Relaxed structures: V2CrCo

In V2CrCo, one Co atom in 8 was replaced by Fe or Cu. All runs used one cell of 32 atoms, in which the atoms and the lattice relaxed.

V2CrCo (P4/mmm), spin-polarized, relaxed in PBEsol:
{"group": "P4/mmm", "cell": {"a": 2.874, "c": 5.664}, "sites": [["Co", "1d", 0.5, 0.5, 0.5], ["Cr", "1c", 0.5, 0.5, 0], ["V", "2g", 0, 0, 0.2443]]}

Fe substituting for Co in V2CrCo (P4/mmm), 1 in 8, spin-polarized, relaxed in PBEsol:
{"group": "I4/mmm", "cell": {"a": 8.12, "c": 11.338}, "sites": [["Co", "2b", 0, 0, 0.5], ["Co", "4c", 0, 0.5, 0], ["Co", "8h", 0.2492, 0.2492, 0], ["Cr", "4d", 0, 0.5, 0.25], ["Cr", "4e", 0, 0, 0.2509], ["Cr", "8f", 0.25, 0.25, 0.25], ["Fe", "2a", 0, 0, 0], ["V", "16n", 0, 0.2487, 0.1276], ["V", "16n", 0, 0.2504, 0.3723]]}

Fe substituting for Co in V2CrCo (P4/mmm), 1 in 8, spin-polarized, relaxed in r2SCAN (doubtful):
{"group": "I4/mmm", "cell": {"a": 8.226, "c": 11.475}, "sites": [["Co", "2b", 0, 0, 0.5], ["Co", "4c", 0, 0.5, 0], ["Co", "8h", 0.2493, 0.2493, 0], ["Cr", "4d", 0, 0.5, 0.25], ["Cr", "4e", 0, 0, 0.2505], ["Cr", "8f", 0.25, 0.25, 0.25], ["Fe", "2a", 0, 0, 0], ["V", "16n", 0, 0.2498, 0.1262], ["V", "16n", 0, 0.25, 0.3745]]}

Cu substituting for Co in V2CrCo (P4/mmm), 1 in 8, spin-polarized, relaxed in PBEsol:
{"group": "I4/mmm", "cell": {"a": 8.151, "c": 11.31}, "sites": [["Co", "2b", 0, 0, 0.5], ["Co", "4c", 0, 0.5, 0], ["Co", "8h", 0.2482, 0.2482, 0.5], ["Cr", "4d", 0, 0.5, 0.25], ["Cr", "4e", 0, 0, 0.2487], ["Cr", "8f", 0.25, 0.25, 0.25], ["Cu", "2a", 0, 0, 0], ["V", "16n", 0, 0.249, 0.3723], ["V", "16n", 0, 0.2523, 0.1282]]}

Cu substituting for Co in V2CrCo (P4/mmm), 1 in 8, spin-polarized, relaxed in r2SCAN (doubtful):
{"group": "I4/mmm", "cell": {"a": 8.24, "c": 11.428}, "sites": [["Co", "2b", 0, 0, 0.5], ["Co", "4c", 0, 0.5, 0], ["Co", "8h", 0.2496, 0.2496, 0], ["Cr", "4d", 0, 0.5, 0.25], ["Cr", "4e", 0, 0, 0.2487], ["Cr", "8f", 0.25, 0.25, 0.25], ["Cu", "2a", 0, 0, 0], ["V", "16n", 0, 0.2494, 0.3733], ["V", "16n", 0, 0.253, 0.128]]}
